Relaxed structures: Rb3TaNb2O9

In Rb3TaNb2O9, every Rb atom was replaced by Li, Na or Cs. Each began in the structure of Rb3TaNb2O9, and the atoms and the lattice relaxed within its symmetry.

Rb3TaNb2O9 (Cm), relaxed in LDA (SIESTA):
{"group": "Cm", "cell": {"a": 5.663, "b": 5.661, "c": 12.006, "beta": 90.03}, "sites": [["Nb", "2a", 0.4931, 0, 0.5034], ["Nb", "2a", 0.4933, 0, 0.1697], ["O", "2a", 0.4738, 0, 0.3423], ["O", "2a", 0.4746, 0, 0.0084], ["O", "2a", 0.4747, 0, 0.6763], ["O", "4b", 0.2225, 0.2507, 0.5086], ["O", "4b", 0.2226, 0.2508, 0.175], ["O", "4b", 0.2258, 0.2507, 0.8419], ["Rb", "2a", 0.4809, 0.5, 0.6728], ["Rb", "2a", 0.4813, 0.5, 0.0062], ["Rb", "2a", 0.4825, 0.5, 0.3396], ["Ta", "2a", 0.4844, 0, 0.8368]]}

Li3TaNb2O9 (Cm), unstable to distortion according to a learned potential, relaxed in PBEsol (VASP):
{"group": "Cm", "cell": {"a": 5.655, "b": 5.508, "c": 11.824, "beta": 92.01}, "sites": [["Li", "2a", 0.0822, 0, 0.9726], ["Li", "2a", 0.0871, 0, 0.637], ["Li", "2a", 0.0885, 0, 0.3062], ["Nb", "2a", 0.4845, 0, 0.1731], ["Nb", "2a", 0.4855, 0, 0.5059], ["O", "2a", 0.435, 0, 0.6808], ["O", "2a", 0.4353, 0, 0.3482], ["O", "2a", 0.4354, 0, 0.0152], ["O", "4b", 0.1946, 0.24, 0.1881], ["O", "4b", 0.1956, 0.2402, 0.8551], ["O", "4b", 0.1957, 0.2401, 0.5205], ["Ta", "2a", 0.4754, 0, 0.8399]]}

Li3TaNb2O9 (Cm), unstable to distortion according to a learned potential, relaxed in LDA (SIESTA):
{"group": "Cm", "cell": {"a": 5.598, "b": 5.475, "c": 11.746, "beta": 91.79}, "sites": [["Li", "2a", 0.0729, 0, 0.9729], ["Li", "2a", 0.0786, 0, 0.6407], ["Li", "2a", 0.0791, 0, 0.3088], ["Nb", "2a", 0.4824, 0, 0.1726], ["Nb", "2a", 0.4836, 0, 0.5063], ["O", "2a", 0.4379, 0, 0.3471], ["O", "2a", 0.4379, 0, 0.6807], ["O", "2a", 0.4381, 0, 0.0132], ["O", "4b", 0.1973, 0.2389, 0.1874], ["O", "4b", 0.1984, 0.2389, 0.5207], ["O", "4b", 0.2, 0.2404, 0.8541], ["Ta", "2a", 0.4784, 0, 0.8398]]}

Cs3TaNb2O9 (started in P4mm), relaxed in LDA (SIESTA):
{"group": "Cm", "cell": {"a": 5.378, "b": 5.378, "c": 17.484, "beta": 90.01}, "sites": [["Cs", "2a", 0.4787, 0.5, 0.6468], ["Cs", "2a", 0.4787, 0.5, 0.3135], ["Cs", "2a", 0.4788, 0.5, 0.9806], ["Nb", "2a", 0.4789, 0, 0.1497], ["Nb", "2a", 0.479, 0, 0.4828], ["O", "2a", 0.4787, 0, 0.7152], ["O", "2a", 0.4789, 0, 0.0475], ["O", "2a", 0.4789, 0, 0.3806], ["O", "4b", 0.2283, 0.2499, 0.1787], ["O", "4b", 0.2286, 0.2499, 0.5119], ["O", "4b", 0.2288, 0.25, 0.8456], ["Ta", "2a", 0.4788, 0, 0.8173]]}

Cs3TaNb2O9 (Cm), held on the lattice of Rb3TaNb2O9, relaxed in PBEsol (VASP):
{"group": "Cm", "cell": {"a": 5.732, "b": 5.723, "c": 12.161, "beta": 90.13}, "sites": [["Cs", "2a", 0.4818, 0.5, 0.672], ["Cs", "2a", 0.4825, 0.5, 0.0061], ["Cs", "2a", 0.4831, 0.5, 0.3391], ["Nb", "2a", 0.499, 0, 0.5008], ["Nb", "2a", 0.4994, 0, 0.1676], ["O", "2a", 0.4736, 0, 0.3447], ["O", "2a", 0.4747, 0, 0.0113], ["O", "2a", 0.475, 0, 0.6781], ["O", "4b", 0.2185, 0.2546, 0.5083], ["O", "4b", 0.2186, 0.2548, 0.1754], ["O", "4b", 0.2242, 0.2523, 0.8422], ["Ta", "2a", 0.4891, 0, 0.8348]]}

Cs3TaNb2O9 (Cm), held on the lattice of Rb3TaNb2O9, relaxed in LDA (SIESTA):
{"group": "Cm", "cell": {"a": 5.663, "b": 5.661, "c": 12.01, "beta": 90.03}, "sites": [["Cs", "2a", 0.4805, 0.5, 0.6727], ["Cs", "2a", 0.481, 0.5, 0.0066], ["Cs", "2a", 0.4813, 0.5, 0.3397], ["Nb", "2a", 0.4921, 0, 0.5033], ["Nb", "2a", 0.4924, 0, 0.1696], ["O", "2a", 0.4746, 0, 0.3427], ["O", "2a", 0.4757, 0, 0.0087], ["O", "2a", 0.4758, 0, 0.6767], ["O", "4b", 0.2222, 0.2519, 0.5082], ["O", "4b", 0.2223, 0.252, 0.1749], ["O", "4b", 0.2265, 0.251, 0.8417], ["Ta", "2a", 0.4851, 0, 0.8367]]}
